Crystal record: Mg3CuZn2 (P4/mmm)

This crystal was derived from Mg3PdZn2 (P4/mmm) by replacing Pd by Cu.

We optimised the atoms and lattice with plane-wave r2SCAN, keeping the symmetry. For comparison we relaxed it with PBEsol.

Computing times, on virtual CPUs of a shared AMD EPYC server
Method | k-points | One run
r2SCAN | 12×12×4 | 39 s on 1 CPU
PBEsol | 12×12×4 | 20 s on 1 CPU
r2SCAN+D3(BJ)+SOC | 12×12×4 | 71 s on 1 CPU
HSE06 | 10×10×3 | 32 s on 4 CPUs
HSE12+SOC | 10×10×3 | 66 s on 12 CPUs
One run is the wall time to compute the 6-atom cell from scratch, at fixed geometry with those k-points, plus any analysis of its bands, orbitals and charges, which differs between methods.

The plasma energy is the unscreened one, from the bands' slopes on the Fermi surface, which was sampled on a fine grid of its own, and not on the k-mesh. It is not the plasmon's energy, which is shifted by transitions between bands. Among metals that have been measured, Drude fits to optical data mostly come within 10% of such values for simple and noble metals. They are up to about 40% lower for transition metals and their compounds, and lower still for strongly correlated ones. The mean over directions is a root mean square. The product ρλ of resistivity and mean free path follows from the Fermi surface alone, which was sampled on a fine grid of its own, and not on the k-mesh. It assumes one mean free path λ for all electrons, and gives neither ρ nor λ by itself. The smaller it is, the less resistivity a thin film's or wire's surfaces add. As a guide to real films it is rough: among metals that have been measured, fits to resistivity against thickness match it for some, and are larger for most, at times tenfold. The mean over directions is a harmonic one.

Method | Formation energy (eV/atom) | Volume per atom (Å³) | Drude plasma energy (mean over directions), in eV | Resistivity times mean free path, ρλ (mean over directions), in 10⁻¹⁶ Ω m²
r2SCAN | −0.068 | 16.61 | 8.33 | 9.1
PBEsol | −0.060 | 16.50 | 8.33 | 8.8

It has no band gap in r2SCAN. It has none in HSE06 or HSE12+SOC either.

At 0 K, PBEsol finds an imaginary vibration in a supercell of 192 atoms, which may only come from too few k-points.

The crystal is tetragonal (P4/mmm). Its primitive cell in POSCAR format:
Mg3CuZn2
1.0
3.1184 0 0
0 3.1184 0
0 0 10.2477
Mg Zn Cu
3 2 1
Direct
0 0 0
0 0 0.3477
0 0 0.6523
0.5 0.5 0.1752
0.5 0.5 0.8248
0.5 0.5 0.5